Tetragonal Ba2Ta2Se2OF2 from first principles

This crystal was derived from Ba2V2Se2OF2 (I4/mmm) by replacing V by Ta.

How was it computed?
r2SCAN: meta-GGA DFT (our DFT code), gave the structure
HSE06: hybrid DFT (our DFT code), relaxed for itself
PBEsol: plane-wave DFT (our DFT code), relaxed for itself

Computing times, on virtual CPUs of a shared AMD EPYC server
Method | k-points | One run
r2SCAN (our DFT code) | 7×7×7 | 52 s on 1 CPU
r2SCAN (GPAW) | 7×7×7 | not given
PBEsol (our DFT code) | 7×7×7 | 31 s on 1 CPU
r2SCAN (our DFT code, second run) | 7×7×7 | 31 s on 1 CPU
HSE06 (our DFT code) | 7×7×7 | 50 s on 8 CPUs
One run is the wall time to compute the 9-atom cell from scratch, at fixed geometry with those k-points, plus any analysis of its bands, orbitals and charges, which differs between methods.

A machine-learned potential finds that this structure, once disturbed, distorts and gains at least 40 meV per atom. HSE06 tends to make a metal's bands too wide and its moments too large, so a GGA is often nearer to measurement. The density of states is a broadened average over interpolated bands, and can be 20% or more from the value at the Fermi level itself.

Where are the atoms?
data_Ba2Ta2Se2OF2
_symmetry_space_group_name_H-M 'I4/mmm'
_symmetry_Int_Tables_number 139
_cell_length_a 4.272
_cell_length_b 4.272
_cell_length_c 19.256
_cell_angle_alpha 90
_cell_angle_beta 90
_cell_angle_gamma 90
loop_
_atom_site_label
_atom_site_fract_x
_atom_site_fract_y
_atom_site_fract_z
O1 0 0 0
F1 0 0.5 0.25
Ta1 0 0.5 0
Se1 0 0 0.4138
Ba1 0 0 0.1694

What does the calculation predict?
Property | r2SCAN | HSE06 | PBEsol
Formation energy (eV/atom) | −2.302 | −2.204 | −2.147
Volume per atom (Å³) | 19.52 | 19.44 | 18.92
Bulk modulus (GPa) | n/a | 84 | 85
Density of states at E_F (states/eV per atom) | 0.34 | 0.25 | 0.40
Shear modulus (GPa) | n/a | n/a | 44
Debye temperature from elasticity (K) | n/a | n/a | 287

It has no band gap in r2SCAN, and the states at the Fermi level are mainly Ta d. It has none in HSE06 either.

What is known of its stability?
At 0 K, the machine-learned potential MACE-MPA-0 finds it unstable, with imaginary vibration at the zone centre (down to 46i cm⁻¹).